Relaxed structures: In2Al3As5

The amount of Ge in In2Al3As5 was varied, by putting it in place of one Al atom (site 3 of 3) in cells of 30 and 20 atoms. In each cell the atoms and the lattice relaxed.

In2Al3As5 (R3m), relaxed in PBEsol (Quantum ESPRESSO):
{"group": "R3m", "cell": {"a": 4.129, "c": 50.663}, "sites": [["Al", "3a", 0, 0, 0.003], ["Al", "3a", 0, 0, 0.4], ["Al", "3a", 0, 0, 0.7972], ["As", "3a", 0, 0, 0.1454], ["As", "3a", 0, 0, 0.3514], ["As", "3a", 0, 0, 0.5503], ["As", "3a", 0, 0, 0.7485], ["As", "3a", 0, 0, 0.9547], ["In", "3a", 0, 0, 0.1975], ["In", "3a", 0, 0, 0.6019]]}

Ge substituting for Al (site 3 of 3) in In2Al3As5 (R3m), 11.1% Ge, relaxed in PBEsol (Quantum ESPRESSO):
30
Lattice="0.0028 -7.1914 -0.0004 -6.2321 3.5981 0.0008 2.0791 -1.2004 -16.8485" pbc="T T T"
As 0.008 -4.795 -14.559
As -2.073 -1.203 -14.559
As -4.155 2.399 -14.563
In -4.15 -2.398 -13.584
In 0.005 -2.399 -13.585
In -2.076 1.199 -13.594
As -4.152 -2.397 -10.96
As 0.002 -2.397 -10.961
As -2.078 1.2 -10.968
In -2.075 -3.597 -9.994
In -4.152 0.002 -9.994
In -0.003 0.001 -9.996
As -2.027 -3.569 -7.348
As -4.152 -0.053 -7.347
As -0.053 0.031 -7.349
Al 0 -4.791 -6.561
Al -2.08 -1.198 -6.561
Ge -4.157 2.4 -6.631
As 0.005 -4.795 -4.113
As -2.074 -1.2 -4.112
As -4.152 2.397 -4.128
Al -4.151 -2.387 -3.375
Al -0.006 -2.403 -3.375
Al -2.067 1.193 -3.376
As -4.152 -2.402 -0.913
As 0.007 -2.394 -0.913
As -2.083 1.203 -0.913
Al -2.074 -3.594 -0.158
Al -4.154 -0.001 -0.158
Al -0.002 0.001 -0.162

Ge substituting for Al (site 3 of 3) in In2Al3As5 (R3m), 16.7% Ge, relaxed in PBEsol (Quantum ESPRESSO):
20
Lattice="-2.0833 3.6083 0 2.0833 3.6083 0 -2.0833 1.2028 -33.4772" pbc="T T T"
As 0 4.811 -31.166
In -2.083 3.608 -30.207
As -2.083 3.608 -27.576
In -2.083 6.014 -26.619
As -2.083 6.014 -23.962
Ge 0 4.811 -23.306
As 0 4.811 -20.84
Al -2.083 3.608 -20.139
As -2.083 3.608 -17.682
Al -2.083 6.014 -16.937
As 0 2.406 -14.494
In 0 4.811 -13.528
As 0 4.811 -10.912
In -2.083 3.608 -9.946
As -2.083 3.608 -7.307
Al 0 2.406 -6.568
As 0 2.406 -4.101
Al 0 4.811 -3.35
As 0 4.811 -0.882
Al -2.083 3.608 -0.142
